Relaxed structures: NbCo2Cu

Biaxial strain was applied to NbCo2Cu in the (001) plane. Positive strain is tensile. The atoms and the rest of the lattice relaxed, so that the only stress is the imposed one.

NbCo2Cu (Fm-3m), relaxed in LDA (Quantum ESPRESSO):
{"group": "Fm-3m", "cell": {"a": 5.715}, "sites": [["Co", "8c", 0.25, 0.25, 0.25], ["Cu", "4b", 0, 0, 0.5], ["Nb", "4a", 0, 0, 0]]}

NbCo2Cu (Fm-3m), relaxed in mBEEF (VASP):
{"group": "Fm-3m", "cell": {"a": 5.773}, "sites": [["Co", "8c", 0.25, 0.25, 0.25], ["Cu", "4b", 0, 0, 0.5], ["Nb", "4a", 0, 0, 0]]}

NbCo2Cu (Fm-3m), relaxed in SCAN (VASP):
{"group": "Fm-3m", "cell": {"a": 5.779}, "sites": [["Co", "8c", 0.25, 0.25, 0.25], ["Cu", "4b", 0, 0, 0.5], ["Nb", "4a", 0, 0, 0]]}

NbCo2Cu (Fm-3m), relaxed in AM05 (SIESTA):
{"group": "Fm-3m", "cell": {"a": 5.771}, "sites": [["Co", "8c", 0.25, 0.25, 0.25], ["Cu", "4b", 0, 0, 0.5], ["Nb", "4a", 0, 0, 0]]}

NbCo2Cu (Fm-3m), -1.5% biaxial strain in the (001) plane, relaxed in r2SCAN (our DFT code):
{"group": "I4/mmm", "cell": {"a": 4.038, "c": 5.957}, "sites": [["Co", "4d", 0, 0.5, 0.25], ["Cu", "2b", 0, 0, 0.5], ["Nb", "2a", 0, 0, 0]]}

NbCo2Cu (Fm-3m), -1.5% biaxial strain in the (001) plane, relaxed in PBEsol (our DFT code):
{"group": "I4/mmm", "cell": {"a": 4.021, "c": 5.95}, "sites": [["Co", "4d", 0, 0.5, 0.25], ["Cu", "2b", 0, 0, 0.5], ["Nb", "2a", 0, 0, 0]]}

NbCo2Cu (Fm-3m), -1.5% biaxial strain in the (001) plane, relaxed in LDA (Quantum ESPRESSO):
{"group": "I4/mmm", "cell": {"a": 3.98, "c": 5.89}, "sites": [["Co", "4d", 0, 0.5, 0.25], ["Cu", "2b", 0, 0, 0.5], ["Nb", "2a", 0, 0, 0]]}

NbCo2Cu (Fm-3m), -1.5% biaxial strain in the (001) plane, relaxed in mBEEF (VASP):
{"group": "I4/mmm", "cell": {"a": 4.021, "c": 5.927}, "sites": [["Co", "4d", 0, 0.5, 0.25], ["Cu", "2b", 0, 0, 0.5], ["Nb", "2a", 0, 0, 0]]}

NbCo2Cu (Fm-3m), -1.5% biaxial strain in the (001) plane, relaxed in SCAN (VASP):
{"group": "I4/mmm", "cell": {"a": 4.025, "c": 5.92}, "sites": [["Co", "4d", 0, 0.5, 0.25], ["Cu", "2b", 0, 0, 0.5], ["Nb", "2a", 0, 0, 0]]}

NbCo2Cu (Fm-3m), -1.5% biaxial strain in the (001) plane, relaxed in HSE06 (our DFT code):
{"group": "I4/mmm", "cell": {"a": 4.03, "c": 5.918}, "sites": [["Co", "4d", 0, 0.5, 0.25], ["Cu", "2b", 0, 0, 0.5], ["Nb", "2a", 0, 0, 0]]}

NbCo2Cu (Fm-3m), -1.5% biaxial strain in the (001) plane, relaxed in AM05 (SIESTA):
{"group": "I4/mmm", "cell": {"a": 4.019, "c": 5.938}, "sites": [["Co", "4d", 0, 0.5, 0.25], ["Cu", "2b", 0, 0, 0.5], ["Nb", "2a", 0, 0, 0]]}

NbCo2Cu (Fm-3m), -0.75% biaxial strain in the (001) plane, relaxed in r2SCAN (our DFT code):
{"group": "I4/mmm", "cell": {"a": 4.069, "c": 5.873}, "sites": [["Co", "4d", 0, 0.5, 0.25], ["Cu", "2b", 0, 0, 0.5], ["Nb", "2a", 0, 0, 0]]}

NbCo2Cu (Fm-3m), -0.75% biaxial strain in the (001) plane, relaxed in PBEsol (our DFT code):
{"group": "I4/mmm", "cell": {"a": 4.052, "c": 5.858}, "sites": [["Co", "4d", 0, 0.5, 0.25], ["Cu", "2b", 0, 0, 0.5], ["Nb", "2a", 0, 0, 0]]}

NbCo2Cu (Fm-3m), -0.75% biaxial strain in the (001) plane, relaxed in LDA (Quantum ESPRESSO):
{"group": "I4/mmm", "cell": {"a": 4.01, "c": 5.799}, "sites": [["Co", "4d", 0, 0.5, 0.25], ["Cu", "2b", 0, 0, 0.5], ["Nb", "2a", 0, 0, 0]]}

NbCo2Cu (Fm-3m), -0.75% biaxial strain in the (001) plane, relaxed in mBEEF (VASP):
{"group": "I4/mmm", "cell": {"a": 4.052, "c": 5.848}, "sites": [["Co", "4d", 0, 0.5, 0.25], ["Cu", "2b", 0, 0, 0.5], ["Nb", "2a", 0, 0, 0]]}

NbCo2Cu (Fm-3m), -0.75% biaxial strain in the (001) plane, relaxed in SCAN (VASP):
{"group": "I4/mmm", "cell": {"a": 4.056, "c": 5.847}, "sites": [["Co", "4d", 0, 0.5, 0.25], ["Cu", "2b", 0, 0, 0.5], ["Nb", "2a", 0, 0, 0]]}

NbCo2Cu (Fm-3m), -0.75% biaxial strain in the (001) plane, relaxed in HSE06 (our DFT code):
{"group": "I4/mmm", "cell": {"a": 4.06, "c": 5.847}, "sites": [["Co", "4d", 0, 0.5, 0.25], ["Cu", "2b", 0, 0, 0.5], ["Nb", "2a", 0, 0, 0]]}

NbCo2Cu (Fm-3m), -0.75% biaxial strain in the (001) plane, relaxed in AM05 (SIESTA):
{"group": "I4/mmm", "cell": {"a": 4.05, "c": 5.858}, "sites": [["Co", "4d", 0, 0.5, 0.25], ["Cu", "2b", 0, 0, 0.5], ["Nb", "2a", 0, 0, 0]]}

NbCo2Cu (Fm-3m), +0.75% biaxial strain in the (001) plane, relaxed in r2SCAN (our DFT code):
{"group": "I4/mmm", "cell": {"a": 4.13, "c": 5.731}, "sites": [["Co", "4d", 0, 0.5, 0.25], ["Cu", "2b", 0, 0, 0.5], ["Nb", "2a", 0, 0, 0]]}

NbCo2Cu (Fm-3m), +0.75% biaxial strain in the (001) plane, relaxed in PBEsol (our DFT code):
{"group": "I4/mmm", "cell": {"a": 4.113, "c": 5.7}, "sites": [["Co", "4d", 0, 0.5, 0.25], ["Cu", "2b", 0, 0, 0.5], ["Nb", "2a", 0, 0, 0]]}

NbCo2Cu (Fm-3m), +0.75% biaxial strain in the (001) plane, relaxed in LDA (Quantum ESPRESSO):
{"group": "I4/mmm", "cell": {"a": 4.071, "c": 5.642}, "sites": [["Co", "4d", 0, 0.5, 0.25], ["Cu", "2b", 0, 0, 0.5], ["Nb", "2a", 0, 0, 0]]}

NbCo2Cu (Fm-3m), +0.75% biaxial strain in the (001) plane, relaxed in mBEEF (VASP):
{"group": "I4/mmm", "cell": {"a": 4.113, "c": 5.707}, "sites": [["Co", "4d", 0, 0.5, 0.25], ["Cu", "2b", 0, 0, 0.5], ["Nb", "2a", 0, 0, 0]]}

NbCo2Cu (Fm-3m), +0.75% biaxial strain in the (001) plane, relaxed in SCAN (VASP):
{"group": "I4/mmm", "cell": {"a": 4.117, "c": 5.711}, "sites": [["Co", "4d", 0, 0.5, 0.25], ["Cu", "2b", 0, 0, 0.5], ["Nb", "2a", 0, 0, 0]]}

NbCo2Cu (Fm-3m), +0.75% biaxial strain in the (001) plane, relaxed in HSE06 (our DFT code):
{"group": "I4/mmm", "cell": {"a": 4.122, "c": 5.731}, "sites": [["Co", "4d", 0, 0.5, 0.25], ["Cu", "2b", 0, 0, 0.5], ["Nb", "2a", 0, 0, 0]]}

NbCo2Cu (Fm-3m), +0.75% biaxial strain in the (001) plane, relaxed in AM05 (SIESTA):
{"group": "I4/mmm", "cell": {"a": 4.111, "c": 5.703}, "sites": [["Co", "4d", 0, 0.5, 0.25], ["Cu", "2b", 0, 0, 0.5], ["Nb", "2a", 0, 0, 0]]}

NbCo2Cu (Fm-3m), +1.5% biaxial strain in the (001) plane, relaxed in r2SCAN (our DFT code):
{"group": "I4/mmm", "cell": {"a": 4.161, "c": 5.674}, "sites": [["Co", "4d", 0, 0.5, 0.25], ["Cu", "2b", 0, 0, 0.5], ["Nb", "2a", 0, 0, 0]]}

NbCo2Cu (Fm-3m), +1.5% biaxial strain in the (001) plane, relaxed in PBEsol (our DFT code):
{"group": "I4/mmm", "cell": {"a": 4.144, "c": 5.638}, "sites": [["Co", "4d", 0, 0.5, 0.25], ["Cu", "2b", 0, 0, 0.5], ["Nb", "2a", 0, 0, 0]]}

NbCo2Cu (Fm-3m), +1.5% biaxial strain in the (001) plane, relaxed in LDA (Quantum ESPRESSO):
{"group": "I4/mmm", "cell": {"a": 4.101, "c": 5.578}, "sites": [["Co", "4d", 0, 0.5, 0.25], ["Cu", "2b", 0, 0, 0.5], ["Nb", "2a", 0, 0, 0]]}

NbCo2Cu (Fm-3m), +1.5% biaxial strain in the (001) plane, relaxed in mBEEF (VASP):
{"group": "I4/mmm", "cell": {"a": 4.144, "c": 5.651}, "sites": [["Co", "4d", 0, 0.5, 0.25], ["Cu", "2b", 0, 0, 0.5], ["Nb", "2a", 0, 0, 0]]}

NbCo2Cu (Fm-3m), +1.5% biaxial strain in the (001) plane, relaxed in SCAN (VASP):
{"group": "I4/mmm", "cell": {"a": 4.148, "c": 5.65}, "sites": [["Co", "4d", 0, 0.5, 0.25], ["Cu", "2b", 0, 0, 0.5], ["Nb", "2a", 0, 0, 0]]}

NbCo2Cu (Fm-3m), +1.5% biaxial strain in the (001) plane, relaxed in HSE06 (our DFT code):
{"group": "I4/mmm", "cell": {"a": 4.152, "c": 5.681}, "sites": [["Co", "4d", 0, 0.5, 0.25], ["Cu", "2b", 0, 0, 0.5], ["Nb", "2a", 0, 0, 0]]}

NbCo2Cu (Fm-3m), +1.5% biaxial strain in the (001) plane, relaxed in AM05 (SIESTA):
{"group": "I4/mmm", "cell": {"a": 4.142, "c": 5.642}, "sites": [["Co", "4d", 0, 0.5, 0.25], ["Cu", "2b", 0, 0, 0.5], ["Nb", "2a", 0, 0, 0]]}

NbCo2Cu (Fm-3m), +1.5% biaxial strain in the (001) plane, other dimensions held, relaxed in r2SCAN (our DFT code):
{"group": "I4/mmm", "cell": {"a": 4.161, "c": 5.798}, "sites": [["Co", "4d", 0, 0.5, 0.25], ["Cu", "2b", 0, 0, 0.5], ["Nb", "2a", 0, 0, 0]]}

NbCo2Cu (Fm-3m), +1.5% biaxial strain in the (001) plane, other dimensions held, relaxed in PBEsol (our DFT code):
{"group": "I4/mmm", "cell": {"a": 4.144, "c": 5.773}, "sites": [["Co", "4d", 0, 0.5, 0.25], ["Cu", "2b", 0, 0, 0.5], ["Nb", "2a", 0, 0, 0]]}

NbCo2Cu (Fm-3m), +1.5% biaxial strain in the (001) plane, other dimensions held, relaxed in LDA (Quantum ESPRESSO):
{"group": "I4/mmm", "cell": {"a": 4.101, "c": 5.714}, "sites": [["Co", "4d", 0, 0.5, 0.25], ["Cu", "2b", 0, 0, 0.5], ["Nb", "2a", 0, 0, 0]]}

NbCo2Cu (Fm-3m), +1.5% biaxial strain in the (001) plane, other dimensions held, relaxed in mBEEF (VASP):
{"group": "I4/mmm", "cell": {"a": 4.144, "c": 5.773}, "sites": [["Co", "4d", 0, 0.5, 0.25], ["Cu", "2b", 0, 0, 0.5], ["Nb", "2a", 0, 0, 0]]}

NbCo2Cu (Fm-3m), +1.5% biaxial strain in the (001) plane, other dimensions held, relaxed in SCAN (VASP):
{"group": "I4/mmm", "cell": {"a": 4.148, "c": 5.779}, "sites": [["Co", "4d", 0, 0.5, 0.25], ["Cu", "2b", 0, 0, 0.5], ["Nb", "2a", 0, 0, 0]]}

NbCo2Cu (Fm-3m), +1.5% biaxial strain in the (001) plane, other dimensions held, relaxed in HSE06 (our DFT code):
{"group": "I4/mmm", "cell": {"a": 4.152, "c": 5.786}, "sites": [["Co", "4d", 0, 0.5, 0.25], ["Cu", "2b", 0, 0, 0.5], ["Nb", "2a", 0, 0, 0]]}

NbCo2Cu (Fm-3m), +1.5% biaxial strain in the (001) plane, other dimensions held, relaxed in AM05 (SIESTA):
{"group": "I4/mmm", "cell": {"a": 4.142, "c": 5.771}, "sites": [["Co", "4d", 0, 0.5, 0.25], ["Cu", "2b", 0, 0, 0.5], ["Nb", "2a", 0, 0, 0]]}
